Relaxed structures: Sn5Ge11

One point defect at a time was put into Sn5Ge11: Ge vacancy (site 11 of 11); Sn vacancy (site 1 of 5). The perfect cell has 48 atoms. Its lattice was held, and the atoms relaxed.

Sn5Ge11 (P1), relaxed in PBEsol:
48
Lattice="6.3011 3.638 0.0023 6.301 -3.6378 0.0011 2.0929 -1.2169 -27.7153" pbc="T T T"
Sn 2.094 -1.216 -27.632
Sn 6.294 -1.216 -27.63
Sn 10.495 -1.216 -27.629
Sn 4.194 -2.429 -26.36
Sn 8.395 -2.429 -26.359
Sn 6.295 1.208 -26.359
Ge 4.195 -2.428 -23.718
Ge 8.396 -2.428 -23.717
Ge 6.296 1.209 -23.717
Ge 6.296 -3.641 -22.971
Ge 4.196 -0.003 -22.971
Ge 8.396 -0.003 -22.97
Ge 6.296 -3.641 -20.499
Ge 4.196 -0.003 -20.499
Ge 8.396 -0.003 -20.498
Ge 2.095 -1.215 -19.752
Ge 6.296 -1.215 -19.751
Ge 10.497 -1.215 -19.75
Ge 2.096 -1.215 -17.28
Ge 6.296 -1.215 -17.279
Ge 10.497 -1.215 -17.278
Ge 4.196 -2.428 -16.533
Ge 8.397 -2.428 -16.532
Ge 6.296 1.21 -16.532
Ge 4.196 -2.427 -14.062
Ge 8.397 -2.427 -14.061
Ge 6.297 1.21 -14.061
Ge 6.297 -3.64 -13.317
Ge 4.196 -0.002 -13.317
Ge 8.397 -0.002 -13.316
Ge 6.297 -3.64 -10.855
Ge 4.197 -0.002 -10.855
Ge 8.398 -0.002 -10.854
Sn 6.297 -1.215 -9.908
Sn 10.498 -1.214 -9.907
Sn 8.398 2.423 -9.907
Sn 2.099 -1.214 -7.083
Sn 6.299 -1.214 -7.082
Sn 10.5 -1.214 -7.081
Ge 4.199 -2.427 -6.128
Ge 8.4 -2.427 -6.127
Ge 6.299 1.211 -6.127
Ge 4.199 -2.426 -3.677
Ge 8.4 -2.426 -3.676
Ge 6.3 1.212 -3.676
Sn 4.199 -0.001 -2.725
Sn 8.4 -0.001 -2.724
Sn 12.601 -0.001 -2.723

A neutral Ge vacancy (site 11 of 11) in Sn5Ge11 (P1), 48-atom cell, relaxed in PBEsol:
47
Lattice="6.3011 3.638 0.0023 6.301 -3.6378 0.0011 2.0929 -1.2169 -27.7153" pbc="T T T"
Sn 4.234 -2.452 -26.447
Sn 8.361 -2.448 -26.447
Sn 6.295 1.249 -26.447
Ge 4.191 -2.426 -23.782
Ge 8.405 -2.426 -23.783
Ge 6.298 1.201 -23.782
Ge 6.298 -3.642 -23.023
Ge 4.198 -0.004 -23.012
Ge 8.398 -0.005 -23.011
Ge 6.298 -3.642 -20.529
Ge 4.197 -0.003 -20.522
Ge 8.397 -0.004 -20.521
Ge 2.097 -1.217 -19.764
Ge 6.296 -1.218 -19.763
Ge 10.498 -1.215 -19.762
Ge 2.095 -1.215 -17.277
Ge 6.296 -1.217 -17.275
Ge 10.499 -1.214 -17.274
Ge 4.196 -2.428 -16.507
Ge 8.397 -2.428 -16.513
Ge 6.297 1.209 -16.513
Ge 4.195 -2.427 -14.017
Ge 8.396 -2.427 -14.028
Ge 6.295 1.211 -14.028
Ge 4.195 0.004 -13.258
Ge 8.391 -0.005 -13.257
Ge 12.601 -0.004 -13.257
Ge 4.195 0.007 -10.783
Ge 8.388 -0.005 -10.782
Ge 12.601 -0.004 -10.782
Sn 6.282 -1.221 -9.795
Sn 10.496 -1.199 -9.795
Sn 8.407 2.418 -9.798
Sn 6.18 -1.276 -6.942
Sn 10.494 -1.08 -6.942
Sn 8.507 2.361 -6.948
Ge 8.394 -2.426 -6.06
Ge 6.294 1.215 -6.06
Ge 10.491 1.216 -5.536
Ge 8.404 -2.429 -3.594
Ge 6.304 1.212 -3.595
Sn 5.882 -3.396 -3.003
Sn 4.205 -0.492 -3.014
Sn 8.829 0.242 -3.015
Sn 0.03 -0.016 -0.126
Sn 4.204 0.028 -0.131
Sn 8.38 -0.014 -0.131

A neutral Sn vacancy (site 1 of 5) in Sn5Ge11 (P1), 48-atom cell, relaxed in PBEsol:
47
Lattice="6.3011 3.638 0.0023 6.301 -3.6378 0.0011 2.0929 -1.2169 -27.7153" pbc="T T T"
Sn 2.094 -1.218 -27.526
Sn 10.497 -1.215 -27.524
Sn 4.687 -2.143 -26.562
Sn 7.906 -2.146 -26.56
Sn 6.294 0.641 -26.559
Ge 4.212 -2.418 -23.888
Ge 8.382 -2.419 -23.887
Ge 6.296 1.192 -23.886
Ge 6.297 -3.636 -23.099
Ge 4.2 -0.005 -23.098
Ge 8.394 -0.004 -23.098
Ge 4.182 0.006 -20.601
Ge 8.411 0.006 -20.601
Ge 12.598 -0.018 -20.6
Ge 6.297 -1.215 -19.86
Ge 2.096 -1.216 -19.827
Ge 10.498 -1.215 -19.824
Ge 6.297 -1.215 -17.358
Ge 2.096 -1.215 -17.338
Ge 10.498 -1.214 -17.335
Ge 4.199 -2.425 -16.573
Ge 8.396 -2.427 -16.571
Ge 6.296 1.207 -16.571
Ge 4.198 -2.424 -14.082
Ge 8.396 -2.427 -14.081
Ge 6.295 1.207 -14.08
Ge 4.195 -0.002 -13.301
Ge 8.398 -0.002 -13.311
Ge 12.598 -0.003 -13.309
Ge 4.196 -0.002 -10.818
Ge 8.398 -0.002 -10.832
Ge 12.598 -0.003 -10.831
Sn 6.303 -1.218 -9.844
Sn 10.498 -1.209 -9.841
Sn 8.392 2.42 -9.841
Sn 6.307 -1.219 -6.986
Sn 10.498 -1.203 -6.983
Sn 8.387 2.418 -6.983
Ge 4.197 -2.409 -5.988
Ge 8.412 -2.435 -5.986
Ge 6.282 1.202 -5.986
Ge 8.524 -2.499 -3.522
Ge 4.199 -2.284 -3.524
Ge 6.176 1.139 -3.521
Sn 8.4 -0.002 -2.663
Sn 12.6 -0.002 -2.662
Sn 4.199 -0.003 -2.1
